Computed properties of NaGaCl3Br (P1)

NaGaCl3Br was built from AgGaCl3Br (P1) by replacing Ag by Na.

How was it computed?
The geometry is from PBEsol (VASP, 520 eV cutoff). Single-point runs followed with the hybrid HSE06 (VASP). Values from r2SCAN (VASP) follow a separate relaxation.

Computing times, on virtual CPUs of a shared Intel Xeon server
Method | k-points | One run
PBEsol (VASP) | 5×5×5 | 4.4 min on 1 CPU
r2SCAN (VASP) | 5×5×5 | 3.7 min on 16 CPUs
HSE06 (VASP) | 3×3×3 | 2.2 min on 12 CPUs
DD-PBE0 (VASP) | 3×3×3 | 3.1 min on 12 CPUs
One run is the wall time to compute the 6-atom cell from scratch, at fixed geometry with those k-points, plus any analysis of its bands, orbitals and charges, which differs between methods. One run of DD-PBE0 (VASP) leaves out the run for its permittivity.

An atom moved by 1.3 Å as the cell relaxed, so its bonds may not be those that it was built with. The cell's proportions changed by 87% as it relaxed. A machine-learned potential finds that this structure, once disturbed, distorts and gains at least 7 meV per atom. The formation energy's elemental references include the Br2 molecule.

What does the calculation predict?
Property | PBEsol | HSE06 | r2SCAN
Band gap (eV) | 3.94 | 5.44 | 4.65
Formation energy (eV/atom) | −1.368 | n/a | n/a
Volume per atom (Å³) | 29.72 | n/a | 29.98
Mean static permittivity | 7.0 | n/a | n/a

In PBEsol the gap is indirect; the valence edge is mainly Br p and Cl p. The hybrid DD-PBE0 in the program VASP disagrees on the band gap, giving 7.22 eV. The machine-learned potential SevenNet-l3i5 has no result, as it relaxes the parent to another structure.

What is known of its stability?
At 0 K, PBEsol finds no imaginary vibration at the zone centre.

Where are the atoms?
The crystal is triclinic (P1). Its primitive cell in POSCAR format:
NaGaCl3Br
1.0
6.9816 0.1172 0.054
0.0825 7.2257 0.0112
-3.4114 -3.5993 3.5042
Cl Ga Br Na
3 1 1 1
Direct
0.2082 0.7054 0.7753
0.2136 0.35 0.0667
0.8629 0.7256 0.0774
0.2124 0.7131 0.4231
0.5763 0.0811 0.7813
0.161 0.1893 0.3668